Relaxed structures: ZrCuSi2

One point defect at a time was put into strained ZrCuSi2: Si vacancy (4-fold site); B interstitial. The perfect cell has 32 atoms. Its lattice was held, and the atoms relaxed.

ZrCuSi2 (P4/nmm), under -1% of biaxial strain in the (001) plane (on the ordered crystal's own axes), relaxed in PBE:
{"group": "P4/nmm", "origin": 2, "cell": {"a": 3.673, "c": 9.17}, "sites": [["Cu", "2a", 0.25, 0.75, 0], ["Si", "2b", 0.25, 0.75, 0.5], ["Si", "2c", 0.25, 0.25, 0.8299], ["Zr", "2c", 0.25, 0.25, 0.2662]]}

ZrCuSi2 (P4/nmm), under -1% of biaxial strain in the (001) plane (on the ordered crystal's own axes), relaxed in r2SCAN:
{"group": "P4/nmm", "origin": 2, "cell": {"a": 3.673, "c": 9.126}, "sites": [["Cu", "2a", 0.25, 0.75, 0], ["Si", "2b", 0.25, 0.75, 0.5], ["Si", "2c", 0.25, 0.25, 0.8338], ["Zr", "2c", 0.25, 0.25, 0.2651]]}

A neutral Si vacancy (4-fold site) in ZrCuSi2 (P4/nmm), under -1% of biaxial strain in the (001) plane (on the ordered crystal's own axes), 32-atom cell, relaxed in PBE:
{"group": "I4mm", "cell": {"a": 7.345, "c": 18.34}, "sites": [["Cu", "8d", 0, 0.2421, 0.2528], ["Cu", "8d", 0, 0.251, 0.7493], ["Si", "2a", 0, 0, 0.8351], ["Si", "4b", 0, 0.5, 0.3347], ["Si", "8c", 0.2485, 0.2485, 0.1652], ["Si", "8d", 0, 0.2487, 0.4991], ["Si", "8d", 0, 0.2504, 0.9992], ["Zr", "2a", 0, 0, 0.1158], ["Zr", "2a", 0, 0, 0.6171], ["Zr", "4b", 0, 0.5, 0.117], ["Zr", "8c", 0.2491, 0.2491, 0.8827]]}

A neutral B interstitial in ZrCuSi2 (P4/nmm), under -1% of biaxial strain in the (001) plane (on the ordered crystal's own axes), 32-atom cell, relaxed in PBE:
{"group": "I4mm", "cell": {"a": 7.345, "c": 18.34}, "sites": [["B", "2a", 0, 0, 0.4293], ["Cu", "8d", 0, 0.2483, 0.7523], ["Cu", "8d", 0, 0.2578, 0.2483], ["Si", "2a", 0, 0, 0.3201], ["Si", "2a", 0, 0, 0.8375], ["Si", "4b", 0, 0.5, 0.3376], ["Si", "8c", 0.2489, 0.2489, 0.6648], ["Si", "8d", 0, 0.2484, 0.9995], ["Si", "8d", 0, 0.252, 0.5036], ["Zr", "2a", 0, 0, 0.1159], ["Zr", "2a", 0, 0, 0.6195], ["Zr", "4b", 0, 0.5, 0.1185], ["Zr", "8c", 0.2436, 0.2436, 0.3849]]}

A neutral B interstitial in ZrCuSi2 (P4/nmm), under -1% of biaxial strain in the (001) plane (on the ordered crystal's own axes), 32-atom cell, relaxed in r2SCAN:
{"group": "I4mm", "cell": {"a": 7.345, "c": 18.252}, "sites": [["B", "2a", 0, 0, 0.4293], ["Cu", "8d", 0, 0.2487, 0.7521], ["Cu", "8d", 0, 0.2574, 0.2487], ["Si", "2a", 0, 0, 0.3196], ["Si", "2a", 0, 0, 0.8349], ["Si", "4b", 0, 0.5, 0.3358], ["Si", "8c", 0.249, 0.249, 0.6668], ["Si", "8d", 0, 0.2483, 0.9995], ["Si", "8d", 0, 0.2515, 0.5032], ["Zr", "2a", 0, 0, 0.1164], ["Zr", "2a", 0, 0, 0.62], ["Zr", "4b", 0, 0.5, 0.1191], ["Zr", "8c", 0.2439, 0.2439, 0.3842]]}
